SrCa2Zn2Ga2 (R-3m)

The starting structure is a calculated one from the Alexandria database (agm004551416).

r2SCAN: meta-GGA DFT (our DFT code), gave the structure
PBEsol: plane-wave DFT (our DFT code), relaxed for itself
PET-OMAD-S: machine-learned potential, relaxed for itself
HSE12: hybrid DFT (our DFT code), at the r2SCAN geometry

Computing times, on virtual CPUs of a shared AMD EPYC server
Method | k-points | One run
r2SCAN (our DFT code) | 9×9×9 | 89 s on 1 CPU
r2SCAN (VASP) | 9×9×9 | not given
PBEsol (our DFT code) | 9×9×9 | 54 s on 1 CPU
r2SCAN+SOC (our DFT code) | 9×9×9 | 1.9 min on 2 CPUs
HSE06 (our DFT code) | 9×9×9 | 70 s on 16 CPUs
HSE12 (our DFT code) | 9×9×9 | 95 s on 16 CPUs
PET-OMAD-S | n/a | under 1 s on 1 CPU
One run is the wall time to compute the 7-atom cell from scratch, at fixed geometry with those k-points, plus any analysis of its bands, orbitals and charges, which differs between methods.

HSE12 tends to make a metal's bands too wide and its moments too large, so a GGA is often nearer to measurement. HSE12 is a refit of the screened hybrid HSE06, with more exact exchange. The density of states is a broadened average over interpolated bands, and can be 20% or more from the value at the Fermi level itself.

data_SrCa2Zn2Ga2
_symmetry_space_group_name_H-M 'R-3m'
_symmetry_Int_Tables_number 166
_cell_length_a 4.525
_cell_length_b 4.525
_cell_length_c 30.282
_cell_angle_alpha 90
_cell_angle_beta 90
_cell_angle_gamma 120
loop_
_atom_site_label
_atom_site_fract_x
_atom_site_fract_y
_atom_site_fract_z
Ca1 0 0 0.1256
Zn1 0 0 0.4068
Ga1 0 0 0.2571
Sr1 0 0 0

Property | r2SCAN | PBEsol | PET-OMAD-S | HSE12
Formation energy (eV/atom) | −0.419 | −0.361 | −0.364 | n/a
Volume per atom (Å³) | 25.57 | 24.82 | 24.83 | n/a
Bulk modulus (GPa) | n/a | 35 | 31 | n/a
Density of states at E_F (states/eV per atom) | 0.35 | 0.40 | n/a | 0.26
Shear modulus (GPa) | n/a | 26 | 22 | n/a
Debye temperature from elasticity (K) | n/a | 282 | 260 | n/a
Highest phonon at Γ (cm⁻¹) | n/a | 193 | 194 | n/a

It has no band gap in r2SCAN. It has none in HSE06 or HSE12 either.

At 0 K, PBEsol finds no imaginary vibration at the zone centre.